Relaxed structures: Sn3PtSe8

One point defect at a time was put into Sn3PtSe8: Se vacancy (site 2 of 4); Pt-on-Sn antisite (site 2 of 2). The perfect cell has 36 atoms. Its lattice was held, and the atoms relaxed.

A neutral Se vacancy (site 2 of 4) in Sn3PtSe8 (P-3m1), 36-atom cell, spin-polarized, relaxed in rev-vdW-DF2 (VASP):
{"group": "P31m", "cell": {"a": 6.664, "c": 23.102}, "sites": [["Pt", "3c", 0, 0.6686, 0.0011], ["Se", "1a", 0, 0, 0.1607], ["Se", "1a", 0, 0, 0.43], ["Se", "1a", 0, 0, 0.6979], ["Se", "2b", "1/3", "2/3", 0.163], ["Se", "2b", "1/3", "2/3", 0.4297], ["Se", "2b", "1/3", "2/3", 0.6984], ["Se", "2b", "1/3", "2/3", 0.9469], ["Se", "3c", 0, 0.3228, 0.0521], ["Se", "3c", 0, 0.3306, 0.838], ["Se", "3c", 0, 0.3319, 0.3023], ["Se", "3c", 0, 0.3336, 0.5694], ["Sn", "3c", 0, 0.6654, 0.2329], ["Sn", "3c", 0, 0.6665, 0.7677], ["Sn", "3c", 0, 0.6666, 0.4997]]}

A neutral Pt-on-Sn antisite (site 2 of 2) in Sn3PtSe8 (P-3m1), 36-atom cell, spin-polarized, relaxed in rev-vdW-DF2 (VASP):
{"group": "P-31m", "cell": {"a": 6.664, "c": 23.102}, "sites": [["Pt", "1a", 0, 0, 0], ["Pt", "1b", 0, 0, 0.5], ["Pt", "2c", "1/3", "2/3", 0], ["Se", "6k", 0, 0.3076, 0.4352], ["Se", "6k", 0, 0.3312, 0.1668], ["Se", "6k", 0, 0.3335, 0.9456], ["Se", "6k", 0, 0.337, 0.6933], ["Sn", "2d", "1/3", "2/3", 0.5], ["Sn", "2e", 0, 0, 0.2384], ["Sn", "4h", "1/3", "2/3", 0.2365]]}
